Relaxed structures: Pb4SnTe5

In Pb4SnTe5, every Pb atom was replaced by Zn or Ge. Each began in the structure of Pb4SnTe5, and the atoms and the lattice relaxed within its symmetry.

Pb4SnTe5 (R-3m), relaxed in r2SCAN (our DFT code):
{"group": "R-3m", "cell": {"a": 4.596, "c": 56.369}, "sites": [["Pb", "6c", 0, 0, 0.2003], ["Pb", "6c", 0, 0, 0.399], ["Sn", "3a", 0, 0, 0], ["Te", "3b", 0, 0, 0.5], ["Te", "6c", 0, 0, 0.0993], ["Te", "6c", 0, 0, 0.3016]]}

Pb4SnTe5 (R-3m), relaxed in rev-vdW-DF2 (CP2K):
{"group": "R-3m", "cell": {"a": 4.64, "c": 56.872}, "sites": [["Pb", "6c", 0, 0, 0.2002], ["Pb", "6c", 0, 0, 0.3992], ["Sn", "3a", 0, 0, 0], ["Te", "3b", 0, 0, 0.5], ["Te", "6c", 0, 0, 0.0995], ["Te", "6c", 0, 0, 0.3012]]}

Zn4SnTe5 (R-3m), unstable to distortion according to a learned potential, relaxed in rev-vdW-DF2 (CP2K):
{"group": "R-3m", "cell": {"a": 4.179, "c": 51.43}, "sites": [["Sn", "3a", 0, 0, 0], ["Te", "3b", 0, 0, 0.5], ["Te", "6c", 0, 0, 0.1017], ["Te", "6c", 0, 0, 0.2945], ["Zn", "6c", 0, 0, 0.1985], ["Zn", "6c", 0, 0, 0.4054]]}

Ge4SnTe5 (R-3m), unstable to distortion according to a learned potential, relaxed in PBEsol (our DFT code):
{"group": "R-3m", "cell": {"a": 4.223, "c": 51.916}, "sites": [["Ge", "6c", 0, 0, 0.199], ["Ge", "6c", 0, 0, 0.4029], ["Sn", "3a", 0, 0, 0], ["Te", "3b", 0, 0, 0.5], ["Te", "6c", 0, 0, 0.1019], ["Te", "6c", 0, 0, 0.296]]}

Ge4SnTe5 (R-3m), unstable to distortion according to a learned potential, relaxed in rev-vdW-DF2 (CP2K):
{"group": "R-3m", "cell": {"a": 4.344, "c": 53.369}, "sites": [["Ge", "6c", 0, 0, 0.1991], ["Ge", "6c", 0, 0, 0.4027], ["Sn", "3a", 0, 0, 0], ["Te", "3b", 0, 0, 0.5], ["Te", "6c", 0, 0, 0.1018], ["Te", "6c", 0, 0, 0.2962]]}
